Relaxed structures: BaSr5ZrO8

In BaSr5ZrO8, every Sr atom was replaced by Ca or Pb. Each began in the structure of BaSr5ZrO8, and the atoms and the lattice relaxed within its symmetry.

BaSr5ZrO8 (Immm), relaxed in HSE06 (VASP):
{"group": "Immm", "cell": {"a": 7.166, "b": 7.329, "c": 10.267}, "sites": [["Ba", "2d", 0, 0.5, 0], ["O", "4i", 0, 0, 0.2101], ["O", "4j", 0, 0.5, 0.2556], ["O", "8n", 0.212, 0.2038, 0], ["Sr", "2b", 0, 0.5, 0.5], ["Sr", "8k", 0.25, 0.25, 0.25], ["Zr", "2a", 0, 0, 0]]}

BaCa5ZrO8 (Immm), relaxed in PBEsol (VASP):
{"group": "Immm", "cell": {"a": 6.722, "b": 7.032, "c": 9.742}, "sites": [["Ba", "2d", 0, 0.5, 0], ["Ca", "2b", 0, 0.5, 0.5], ["Ca", "8k", 0.25, 0.25, 0.25], ["O", "4i", 0, 0, 0.2203], ["O", "4j", 0, 0.5, 0.2613], ["O", "8n", 0.2259, 0.207, 0], ["Zr", "2a", 0, 0, 0]]}

BaCa5ZrO8 (Immm), relaxed in r2SCAN (VASP):
{"group": "Immm", "cell": {"a": 6.769, "b": 7.086, "c": 9.807}, "sites": [["Ba", "2d", 0, 0.5, 0], ["Ca", "2b", 0, 0.5, 0.5], ["Ca", "8k", 0.25, 0.25, 0.25], ["O", "4i", 0, 0, 0.2198], ["O", "4j", 0, 0.5, 0.2614], ["O", "8n", 0.2253, 0.206, 0], ["Zr", "2a", 0, 0, 0]]}

BaPb5ZrO8 (Immm), unstable to distortion according to a learned potential, relaxed in PBEsol (VASP):
{"group": "Immm", "cell": {"a": 7.183, "b": 7.356, "c": 10.305}, "sites": [["Ba", "2d", 0, 0.5, 0], ["O", "4i", 0, 0, 0.2087], ["O", "4j", 0, 0.5, 0.2513], ["O", "8n", 0.2084, 0.2054, 0], ["Pb", "2b", 0, 0.5, 0.5], ["Pb", "8k", 0.25, 0.25, 0.25], ["Zr", "2a", 0, 0, 0]]}

BaPb5ZrO8 (Immm), unstable to distortion according to a learned potential, relaxed in r2SCAN (VASP):
{"group": "Immm", "cell": {"a": 7.231, "b": 7.41, "c": 10.38}, "sites": [["Ba", "2d", 0, 0.5, 0], ["O", "4i", 0, 0, 0.2079], ["O", "4j", 0, 0.5, 0.2521], ["O", "8n", 0.2081, 0.2041, 0], ["Pb", "2b", 0, 0.5, 0.5], ["Pb", "8k", 0.25, 0.25, 0.25], ["Zr", "2a", 0, 0, 0]]}

BaCa5ZrO8 (Immm), held on the lattice of BaSr5ZrO8, relaxed in HSE06 (VASP):
{"group": "Immm", "cell": {"a": 7.166, "b": 7.329, "c": 10.266}, "sites": [["Ba", "2d", 0, 0.5, 0], ["Ca", "2b", 0, 0.5, 0.5], ["Ca", "8k", 0.25, 0.25, 0.25], ["O", "4i", 0, 0, 0.2127], ["O", "4j", 0, 0.5, 0.2604], ["O", "8n", 0.2164, 0.202, 0], ["Zr", "2a", 0, 0, 0]]}

BaCa5ZrO8 (Immm), held on the lattice of BaSr5ZrO8, relaxed in PBEsol (VASP):
{"group": "Immm", "cell": {"a": 7.124, "b": 7.289, "c": 10.209}, "sites": [["Ba", "2d", 0, 0.5, 0], ["Ca", "2b", 0, 0.5, 0.5], ["Ca", "8k", 0.25, 0.25, 0.25], ["O", "4i", 0, 0, 0.2136], ["O", "4j", 0, 0.5, 0.2606], ["O", "8n", 0.2178, 0.203, 0], ["Zr", "2a", 0, 0, 0]]}

BaCa5ZrO8 (Immm), held on the lattice of BaSr5ZrO8, relaxed in r2SCAN (VASP):
{"group": "Immm", "cell": {"a": 7.174, "b": 7.347, "c": 10.281}, "sites": [["Ba", "2d", 0, 0.5, 0], ["Ca", "2b", 0, 0.5, 0.5], ["Ca", "8k", 0.25, 0.25, 0.25], ["O", "4i", 0, 0, 0.2131], ["O", "4j", 0, 0.5, 0.2608], ["O", "8n", 0.2173, 0.2019, 0], ["Zr", "2a", 0, 0, 0]]}
